Relaxed structures: YNiSb

In YNiSb, every Ni atom was replaced by Pd or Pt. Each began in the structure of YNiSb, and the atoms and the lattice relaxed within its symmetry.

YNiSb (F-43m), relaxed in revTPSS (VASP):
{"group": "F-43m", "cell": {"a": 6.284}, "sites": [["Ni", "4c", 0.25, 0.25, 0.25], ["Sb", "4a", 0, 0, 0], ["Y", "4b", 0, 0, 0.5]]}

YPdSb (F-43m), relaxed in revTPSS (VASP):
{"group": "F-43m", "cell": {"a": 6.533}, "sites": [["Pd", "4c", 0.25, 0.25, 0.25], ["Sb", "4a", 0, 0, 0], ["Y", "4b", 0, 0, 0.5]]}

YPtSb (F-43m), relaxed in revTPSS (VASP):
{"group": "F-43m", "cell": {"a": 6.547}, "sites": [["Pt", "4c", 0.25, 0.25, 0.25], ["Sb", "4a", 0, 0, 0], ["Y", "4b", 0, 0, 0.5]]}

YPdSb (F-43m), held on the lattice of YNiSb, relaxed in r2SCAN (VASP):
{"group": "F-43m", "cell": {"a": 6.332}, "sites": [["Pd", "4c", 0.25, 0.25, 0.25], ["Sb", "4a", 0, 0, 0], ["Y", "4b", 0, 0, 0.5]]}

YPdSb (F-43m), held on the lattice of YNiSb, relaxed in PBEsol (VASP):
{"group": "F-43m", "cell": {"a": 6.27}, "sites": [["Pd", "4c", 0.25, 0.25, 0.25], ["Sb", "4a", 0, 0, 0], ["Y", "4b", 0, 0, 0.5]]}

YPdSb (F-43m), held on the lattice of YNiSb, relaxed in revTPSS (VASP):
{"group": "F-43m", "cell": {"a": 6.284}, "sites": [["Pd", "4c", 0.25, 0.25, 0.25], ["Sb", "4a", 0, 0, 0], ["Y", "4b", 0, 0, 0.5]]}
